Relaxed structures: CoNi3Si8

One point defect at a time was put into CoNi3Si8: Si vacancy (next to 1 Co and 3 Ni); Ni vacancy (site 2 of 2); B interstitial. The perfect cell has 24 atoms. Its lattice was held, and the atoms relaxed.

A neutral Si vacancy (next to 1 Co and 3 Ni) in CoNi3Si8 (Pmmm), 24-atom cell, relaxed in LDA (VASP):
23
Lattice="0 -3.7735 5.3118 0 -3.7735 -5.3118 7.5437 3.7735 0" pbc="T T T"
Si 7.529 0.009 -3.97
Si 5.687 -1.887 -3.927
Ni 3.737 -1.887 -2.685
Co 0.009 -1.887 -2.645
Si 7.51 -0.038 -1.352
Si 1.868 -5.66 -1.331
Si 3.796 -3.742 -1.336
Si 1.854 -1.887 -1.328
Si 3.796 -0.032 -1.336
Si 5.682 1.887 -1.335
Ni 1.899 -3.774 0.01
Ni 5.646 -3.784 0.007
Ni 1.899 0 0.01
Ni 5.646 0.01 0.007
Si 1.839 -5.66 1.329
Si 3.787 -3.763 1.336
Si 1.874 -1.887 1.335
Si 5.688 -1.887 1.309
Si 3.787 -0.011 1.336
Si 7.529 -0.009 1.342
Co 0.048 -1.887 2.618
Ni 3.764 -1.887 2.669
Si 7.51 0.038 3.96

A neutral Ni vacancy (site 2 of 2) in CoNi3Si8 (Pmmm), 24-atom cell, relaxed in LDA (VASP):
{"group": "Fmmm", "cell": {"a": 7.547, "b": 10.624, "c": 15.087}, "sites": [["Co", "8i", 0, 0, 0.2447], ["Ni", "4b", 0, 0, 0.5], ["Ni", "16j", 0.25, 0.25, 0.1222], ["Si", "16k", 0.25, 0.1249, 0.25], ["Si", "16m", 0, 0.1217, 0.1201], ["Si", "16m", 0, 0.1235, 0.3723], ["Si", "16o", 0.2355, 0.1164, 0]]}

A neutral B interstitial in CoNi3Si8 (Pmmm), 24-atom cell, relaxed in LDA (VASP):
25
Lattice="0 -3.7735 5.3118 0 -3.7735 -5.3118 7.5437 3.7735 0" pbc="T T T"
Si 0.08 -3.753 -3.983
Si 5.754 -1.758 -3.948
Ni 3.782 -1.912 -2.699
Co 7.517 1.871 -2.652
B 5.723 0.727 -2.178
Si 0.117 -3.821 -1.395
Si 3.81 -3.736 -1.355
Si 1.875 -1.893 -1.354
Si 5.759 -1.748 -1.422
Si 3.831 -0.051 -1.402
Ni 5.737 0.151 -0.074
Ni 1.959 -3.789 -0.02
Ni 5.717 -3.529 0.012
Ni 1.989 -0.01 -0.025
Si 1.873 -5.663 1.316
Si 0.072 -3.758 1.317
Si 3.841 -3.757 1.319
Si 1.988 -1.893 1.308
Si 5.747 -1.725 1.258
Si 3.863 0.009 1.297
Co 0.134 -1.905 2.615
Ni 3.913 -1.894 2.643
Si 0.123 -3.72 3.944
Si 1.999 -1.889 3.952
Si 5.778 -1.494 4.181
